RbKTl2In4Te4 (C2/m)

This crystal was built from KTlAu2Te2 (P-3m1) by replacing 50% of the K by Rb in an ordered pattern, then replacing Au by In.

Structure relaxed by PBEsol in our DFT code. Relaxed separately: the machine-learned potential SevenNet-l3i5.

Computing times, on virtual CPUs of a shared AMD EPYC server
Method | k-points | One run
PBEsol (our DFT code) | 7×4×7 | 2.4 min on 1 CPU
rMGGAC (VASP) | 7×4×7 | not given
HSE06 (VASP) | 4×3×4 | not given
SevenNet-l3i5 | n/a | under 1 s on 1 CPU
One run is the wall time to compute the 12-atom cell from scratch, at fixed geometry with those k-points, plus any analysis of its bands, orbitals and charges, which differs between methods.

The cell's proportions changed by 60% as it relaxed. A machine-learned potential finds that this structure, once disturbed, distorts and gains at least 18 meV per atom. The density of states is a broadened average over interpolated bands, and can be 20% or more from the value at the Fermi level itself.

The crystal is monoclinic (C2/m). Its primitive cell in extended XYZ format, in Å:
12
Lattice="-5.5342 0 0 0 9.7472 -0.023 2.7671 -4.8544 -7.2654" pbc="T T T"
Rb 0 0 0
K -2.767 4.874 -0.011
Te -2.767 8.101 -2.074
Te 0 3.259 -2.001
Te 0 -3.208 -5.214
Te -2.767 1.634 -5.287
In -2.767 -1.595 -5.168
In 0 3.277 -5.095
In 0 6.488 -2.121
In -2.767 1.616 -2.193
Tl -2.767 4.919 -3.635
Tl 0 -0.027 -3.653

Property | Method and value
Formation energy (eV/atom) | PBEsol gives −0.346, SevenNet-l3i5 gives −0.391
Volume per atom (Å³) | PBEsol gives 32.71, SevenNet-l3i5 gives 36.11
Bulk modulus (GPa) | SevenNet-l3i5 gives 15
Density of states within 0.4 eV of E_F (states/eV per atom) | PBEsol gives 0.26
Highest phonon at Γ (cm⁻¹) | PBEsol gives 112, SevenNet-l3i5 gives 91

It has no band gap in PBEsol. r2SCAN in our DFT code has no result, as its relaxation didn't settle in 14 steps. The hybrid HISS in our DFT code has no result, as its relaxation didn't settle in 14 steps.

At 0 K, PBEsol finds a vibration that is very soft or unstable.